Relaxed structures: AuCuO

One point defect at a time was put into AuCuO: O vacancy; Au-on-Cu antisite; Cu interstitial. The perfect cell has 24 atoms. Its lattice was held, and the atoms relaxed.

AuCuO (Cmme), relaxed in PBE (VASP):
{"group": "Cmme", "cell": {"a": 6.263, "b": 6.845, "c": 4.386}, "sites": [["Au", "4c", 0, 0, 0], ["Cu", "4f", 0.25, 0.25, 0.5], ["O", "4g", 0, 0.25, 0.7326]]}

A neutral O vacancy in AuCuO (Cmme), 24-atom cell, relaxed in PBE (VASP):
{"group": "Fmm2", "cell": {"a": 12.525, "b": 13.689, "c": 8.773}, "sites": [["Au", "8c", 0, 0.1027, 0.9166], ["Au", "8c", 0, 0.1266, 0.3693], ["Au", "16e", 0.2496, 0.1246, 0.8691], ["Cu", "8d", 0.1029, 0, 0.1199], ["Cu", "8d", 0.1269, 0, 0.6239], ["Cu", "16e", 0.1209, 0.2491, 0.1205], ["O", "4a", 0, 0, 0.5074], ["O", "8b", 0.25, 0.25, 0.0059], ["O", "8c", 0, 0.2432, 0.7459], ["O", "8d", 0.2429, 0, 0.2319]]}

A neutral Au-on-Cu antisite in AuCuO (Cmme), 24-atom cell, relaxed in PBE (VASP):
{"group": "C2/m", "cell": {"a": 8.773, "b": 13.689, "c": 7.646, "beta": 125.01}, "sites": [["Au", "2b", 0, 0.5, 0], ["Au", "8j", 0.1111, 0.1275, 0.7457], ["Au", "8j", 0.1273, 0.3763, 0.7479], ["Cu", "2a", 0, 0, 0], ["Cu", "4f", 0.25, 0.25, 0.5], ["Cu", "4g", 0, 0.2559, 0], ["Cu", "4i", 0.2339, 0, 0.491], ["O", "4i", 0.2319, 0, 0.7336], ["O", "4i", 0.2383, 0, 0.2513], ["O", "8j", 0.0111, 0.255, 0.2498]]}

A neutral Cu interstitial in AuCuO (Cmme), 24-atom cell, spin-polarized, relaxed in PBE (VASP):
25
Lattice="0 6.2627 -4.3863 0 6.2627 4.3863 6.8446 0 4.3863" pbc="T T T"
Cu 0.12 6.242 -2.343
Cu 3.311 6.196 -2.028
Cu 0.248 9.287 -1.976
O 0.046 1.728 -1.069
O 0.086 7.664 -1.1
O 3.192 4.769 -0.849
Au 1.044 4.678 -0.412
Au 5.053 4.722 0.025
Au 1.769 1.608 0.097
Au 1.772 7.834 0.103
O 0.049 10.95 0.961
O 3.464 8.081 1.285
O 0.325 4.708 1.694
Cu 0.093 9.396 2.048
Cu 3.416 3.071 2.089
Cu 3.402 6.426 2.131
Cu 0.217 6.379 2.431
Cu 3.258 9.585 2.371
O 3.264 4.74 2.881
Au 5.32 4.706 3.531
Au 1.763 4.717 4.241
Au 5.199 1.828 4.526
Au 5.231 7.614 4.486
O 3.499 7.677 5.63
Cu 5.223 4.695 6.062
